Relaxed structures: PtMoSi

In PtMoSi at 3 GPa, every Mo atom was replaced by Zn, Ge or W. Each began in the structure of PtMoSi, and the atoms and the lattice relaxed at 3 GPa within its symmetry.

PtZnSi (P-62m), at 3 GPa, relaxed in PBEsol (VASP):
{"group": "P-62m", "cell": {"a": 7.502, "c": 2.666}, "sites": [["Pt", "3g", 0, 0.567, 0.5], ["Si", "1b", 0, 0, 0.5], ["Si", "2c", "1/3", "2/3", 0], ["Zn", "3f", 0, 0.2705, 0]]}

PtGeSi (P-62m), at 3 GPa, relaxed in PBEsol (VASP):
{"group": "P-62m", "cell": {"a": 7.585, "c": 2.76}, "sites": [["Ge", "3f", 0, 0.2791, 0], ["Pt", "3g", 0, 0.5893, 0.5], ["Si", "1b", 0, 0, 0.5], ["Si", "2c", "1/3", "2/3", 0]]}

PtWSi (P-62m), at 3 GPa, relaxed in PBEsol (VASP):
{"group": "P-62m", "cell": {"a": 6.744, "c": 3.295}, "sites": [["Pt", "3g", 0, 0.6063, 0.5], ["Si", "1b", 0, 0, 0.5], ["Si", "2c", "1/3", "2/3", 0], ["W", "3f", 0, 0.2673, 0]]}
